Crystal record: Ba2PtAl (R3m)

The starting structure is a calculated one from the Alexandria database (agm003635597).

Method
r2SCAN: meta-GGA DFT (our DFT code), gave the structure
HSE06: hybrid DFT (our DFT code), relaxed for itself
PBEsol: plane-wave DFT (our DFT code), relaxed for itself
MACE-MPA-0: machine-learned potential, relaxed for itself

Computing times, on virtual CPUs of a shared AMD EPYC server
Method | k-points | One run
r2SCAN (our DFT code) | 10×10×10 | 2 min on 1 CPU
r2SCAN (VASP) | 10×10×10 | not given
PBEsol (our DFT code) | 10×10×10 | 60 s on 1 CPU
r2SCAN+rVV10 (our DFT code) | 10×10×10 | 1.8 min on 2 CPUs
TASK (VASP) | 10×10×10 | not given
HISS (our DFT code) | 8×8×8 | 62 s on 8 CPUs
HSE06 (our DFT code) | 8×8×8 | 58 s on 8 CPUs
MACE-MPA-0 | n/a | under 1 s on 1 CPU
One run is the wall time to compute the 4-atom cell from scratch, at fixed geometry with those k-points, plus any analysis of its bands, orbitals and charges, which differs between methods.

The Fermi velocity is from interpolated bands, which at times puts it 10 to 20% too low. HSE06 tends to make a metal's bands too wide and its moments too large, so a GGA is often nearer to measurement. The density of states is a broadened average over interpolated bands, and can be 20% or more from the value at the Fermi level itself.

Structure
The crystal is trigonal (R3m). Its primitive cell in POSCAR format:
Ba2PtAl
1.0
2.2178 3.8413 0
-2.2178 3.8413 0
0 -2.5609 9.0705
Al Ba Pt
1 2 1
Direct
0.2484 0.2484 0.7452
0.9986 0.9986 0.9958
0.8316 0.8316 0.4948
0.5817 0.5817 0.7452

Stability
At 0 K, MACE-MPA-0 finds no imaginary vibration in a supercell of 16 atoms.

Properties
Property | r2SCAN | HSE06 | PBEsol | MACE-MPA-0
Formation energy (eV/atom) | −0.662 | −0.664 | −0.586 | −0.612
Volume per atom (Å³) | 38.64 | 38.92 | 36.56 | 40.14
Bulk modulus (GPa) | n/a | n/a | n/a | 17
Density of states at E_F (states/eV per atom) | 1.03 | 0.92 | 1.04 | n/a
Mean Fermi velocity (10⁵ m/s) | 2.8 | 3.1 | 2.8 | n/a

It has no band gap in r2SCAN. It has none in HISS or HSE06 either.